Monoclinic Cd6Zn3HgSe2Te8 from first principles

Cd6Zn3HgSe2Te8 was modelled from Cd3Hg2SeTe4 (I-4m2; itself made from CdTe by substitution) by replacing 75% of the Hg by Zn in an ordered pattern.

Structure relaxed by r2SCAN in the program VASP. Relaxed separately: PBE (VASP) and the machine-learned potential SevenNet-0.

Computing times, on virtual CPUs of a shared server
Method | k-points | One run
r2SCAN (VASP) | 3×3×3 | not given
r2SCAN (GPAW) | 3×3×3 | 2.2 h on 8 CPUs
PBE (VASP) | 3×3×3 | not given
SevenNet-0 | n/a | under 1 s on 1 CPU
One run is the wall time to compute the 20-atom cell from scratch, at fixed geometry with those k-points, plus any analysis of its bands, orbitals and charges, which differs between methods.

Spin-orbit coupling is left out of the properties listed below, though the crystal holds Hg and Te.

Property | Method and value
Band gap (eV) | r2SCAN gives 0.93, PBE gives 0.40
Formation energy (eV/atom) | r2SCAN gives −0.552, PBE gives −0.451, SevenNet-0 gives −0.479
Volume per atom (Å³) | r2SCAN gives 31.88, PBE gives 32.87, SevenNet-0 gives 32.97
Bulk modulus (GPa) | SevenNet-0 gives 36

In r2SCAN the gap is direct in this ordered cell; the valence edge is mainly Te p. Local-orbital PBEsol in the program SIESTA disagrees on the formation energy, giving −0.284 eV/atom.

At 0 K, SevenNet-0 finds no imaginary vibration in a supercell of 80 atoms.

data_Cd6Zn3HgSe2Te8
_symmetry_space_group_name_H-M 'C2'
_symmetry_Int_Tables_number 5
_cell_length_a 6.341
_cell_length_b 31.731
_cell_length_c 6.337
_cell_angle_alpha 90
_cell_angle_beta 90
_cell_angle_gamma 90
loop_
_atom_site_label
_atom_site_fract_x
_atom_site_fract_y
_atom_site_fract_z
Se1 0.2517 0.2485 0.7481
Cd1 0 0.0022 0
Cd2 0 0.5021 0.5
Cd3 0 0.2952 0.5
Cd4 0 0.7951 0
Cd5 0 0.2026 0
Cd6 0 0.7014 0.5
Te1 0.2624 0.9483 0.2373
Te2 0.2376 0.3488 0.2375
Te3 0.2497 0.1481 0.2482
Te4 0.2487 0.0563 0.7482
Zn1 0 0.1027 0.5
Zn2 0 0.6018 0
Zn3 0 0.3985 0
Hg1 0 0.8985 0.5